Relaxed structures: Zr3TiPt4Si4

One point defect at a time was put into Zr3TiPt4Si4: Ti-on-Zr antisite (next to 6 Pt, 5 Si, 2 Ti and 2 Zr); Zr vacancy (next to 6 Pt, 5 Si and 4 Zr); Si-on-Pt antisite (site 1 of 4). The perfect cell has 24 atoms. Its lattice was held, and the atoms relaxed.

A neutral Ti-on-Zr antisite (next to 6 Pt, 5 Si, 2 Ti and 2 Zr) in Zr3TiPt4Si4 (Pm), 24-atom cell, relaxed in r2SCAN:
24
Lattice="6.5679 -3.8823 0.0094 -6.5679 -3.8823 -0.0094 -0.0108 3.8823 -7.515" pbc="T T T"
Pt -2.322 -1.945 -7.046
Pt -2.322 1.945 -7.046
Si 1.672 -1.973 -6.636
Si 1.672 1.973 -6.636
Ti -0.164 -3.882 -6.212
Zr -0.174 0 -6.201
Zr -3.466 0 -5.085
Zr 3.109 0 -5.096
Si -1.529 -1.962 -4.693
Si 5.039 -1.92 -4.684
Pt 0.946 -1.957 -4.255
Pt -5.622 -1.925 -4.265
Pt -0.947 -3.882 -3.262
Pt -0.959 0 -3.241
Si 1.494 -3.882 -2.776
Si 1.495 0 -2.812
Zr -3.129 -1.933 -2.416
Zr 3.439 -1.949 -2.406
Ti 0.163 -5.833 -1.317
Ti 0.163 -1.931 -1.317
Si -1.671 -3.882 -0.944
Si 4.926 -3.882 -0.873
Pt -4.257 -3.882 -0.495
Pt 2.313 -3.882 -0.467

A neutral Ti-on-Zr antisite (next to 6 Pt, 5 Si, 2 Ti and 2 Zr) in Zr3TiPt4Si4 (Pm), 24-atom cell, relaxed in PBEsol:
24
Lattice="6.5187 -3.8607 0.0093 -6.5187 -3.8607 -0.0093 -0.0107 3.8607 -7.4854" pbc="T T T"
Pt -2.306 -1.934 -7.026
Pt -2.306 1.934 -7.026
Si 1.655 -1.961 -6.602
Si 1.655 1.961 -6.602
Ti -0.17 -3.861 -6.181
Zr -0.177 0 -6.174
Zr -3.446 0 -5.066
Zr 3.079 0 -5.076
Si -1.523 -1.95 -4.682
Si 4.996 -1.911 -4.672
Pt -5.579 -1.915 -4.237
Pt 0.939 -1.945 -4.227
Pt -0.942 -3.861 -3.259
Pt -0.953 0 -3.239
Si 1.489 -3.861 -2.761
Si 1.49 0 -2.795
Zr -3.099 -1.922 -2.407
Zr 3.42 -1.939 -2.398
Ti 0.168 -5.799 -1.315
Ti 0.168 -1.922 -1.315
Si -1.655 -3.861 -0.943
Si 4.894 -3.861 -0.875
Pt -4.223 -3.861 -0.487
Pt 2.298 -3.861 -0.459

A neutral Zr vacancy (next to 6 Pt, 5 Si and 4 Zr) in Zr3TiPt4Si4 (Pm), 24-atom cell, relaxed in r2SCAN:
23
Lattice="6.5679 -3.8823 0.0094 -6.5679 -3.8823 -0.0094 -0.0108 3.8823 -7.515" pbc="T T T"
Pt -2.287 -1.904 -7.054
Pt -2.287 1.904 -7.054
Si 1.817 -1.904 -6.578
Si 1.817 1.904 -6.578
Zr -0.155 -3.882 -6.217
Zr -0.123 0 -6.161
Zr -3.455 0 -5.072
Si -1.58 -1.973 -4.693
Si 4.988 -1.909 -4.683
Pt 0.953 -1.969 -4.226
Pt -5.615 -1.914 -4.235
Pt -1.054 -3.882 -3.281
Pt -0.948 0 -3.231
Si 1.465 0 -2.885
Si 1.466 -3.882 -2.786
Zr -3.147 -1.94 -2.446
Zr 3.421 -1.942 -2.437
Ti 0.182 -5.838 -1.308
Ti 0.182 -1.926 -1.308
Si -1.677 -3.882 -0.927
Si 4.833 -3.882 -0.927
Pt -4.293 -3.882 -0.515
Pt 2.274 -3.882 -0.497

A neutral Zr vacancy (next to 6 Pt, 5 Si and 4 Zr) in Zr3TiPt4Si4 (Pm), 24-atom cell, relaxed in PBEsol:
23
Lattice="6.5187 -3.8607 0.0093 -6.5187 -3.8607 -0.0093 -0.0107 3.8607 -7.4854" pbc="T T T"
Pt -2.27 -1.896 -7.037
Pt -2.27 1.896 -7.037
Si 1.8 -1.889 -6.538
Si 1.8 1.889 -6.538
Zr -0.154 -3.861 -6.195
Zr -0.136 0 -6.138
Zr -3.436 0 -5.049
Si -1.584 -1.967 -4.683
Si 4.935 -1.894 -4.673
Pt 0.94 -1.958 -4.202
Pt -5.579 -1.903 -4.211
Pt -1.037 -3.861 -3.278
Pt -0.943 0 -3.236
Si 1.472 0 -2.871
Si 1.459 -3.861 -2.766
Zr -3.12 -1.931 -2.435
Zr 3.398 -1.93 -2.425
Ti 0.188 -5.811 -1.303
Ti 0.188 -1.91 -1.303
Si -1.662 -3.861 -0.933
Si 4.803 -3.861 -0.932
Pt -4.256 -3.861 -0.496
Pt 2.264 -3.861 -0.485

A neutral Si-on-Pt antisite (site 1 of 4) in Zr3TiPt4Si4 (Pm), 24-atom cell, relaxed in r2SCAN:
24
Lattice="6.5679 -3.8823 0.0094 -6.5679 -3.8823 -0.0094 -0.0108 3.8823 -7.515" pbc="T T T"
Pt -2.323 -1.941 -7.048
Si -2.028 1.941 -6.875
Si 1.77 -1.941 -6.719
Si 1.764 1.941 -6.633
Zr -0.166 -3.907 -6.196
Zr -0.166 0.025 -6.196
Zr 3.154 -0.089 -5.133
Zr -3.414 0.089 -5.142
Si -1.552 -1.941 -4.676
Si 5.153 -1.941 -4.546
Pt 0.943 -1.941 -4.303
Pt -5.516 -1.941 -4.233
Pt -0.969 -3.854 -3.222
Pt -0.969 -0.028 -3.222
Si 1.477 -3.844 -2.845
Si 1.477 -0.038 -2.845
Zr -3.144 -1.941 -2.409
Zr 3.4 -1.941 -2.418
Ti 0.161 -5.823 -1.341
Ti 0.001 -1.941 -1.25
Si -1.778 -3.879 -0.915
Si 4.79 -3.885 -0.906
Pt -4.381 -3.911 -0.558
Pt 2.187 -3.853 -0.548

A neutral Si-on-Pt antisite (site 1 of 4) in Zr3TiPt4Si4 (Pm), 24-atom cell, relaxed in PBEsol:
24
Lattice="6.5187 -3.8607 0.0093 -6.5187 -3.8607 -0.0093 -0.0107 3.8607 -7.4854" pbc="T T T"
Pt -2.316 -1.93 -7.023
Si -2.043 1.93 -6.875
Si 1.749 -1.93 -6.677
Si 1.732 1.93 -6.593
Zr -0.173 -3.878 -6.172
Zr -0.173 0.017 -6.172
Zr 3.118 -0.082 -5.107
Zr -3.401 0.082 -5.117
Si -1.551 -1.93 -4.664
Si 5.097 -1.93 -4.546
Pt 0.934 -1.93 -4.272
Pt -5.487 -1.93 -4.207
Pt -0.957 -3.832 -3.226
Pt -0.957 -0.028 -3.226
Si 1.476 -3.826 -2.821
Si 1.476 -0.035 -2.821
Zr -3.113 -1.93 -2.401
Zr 3.387 -1.93 -2.409
Ti 0.17 -5.791 -1.335
Ti 0.016 -1.93 -1.254
Si -1.748 -3.864 -0.926
Si 4.77 -3.857 -0.916
Pt -4.327 -3.893 -0.538
Pt 2.191 -3.829 -0.528
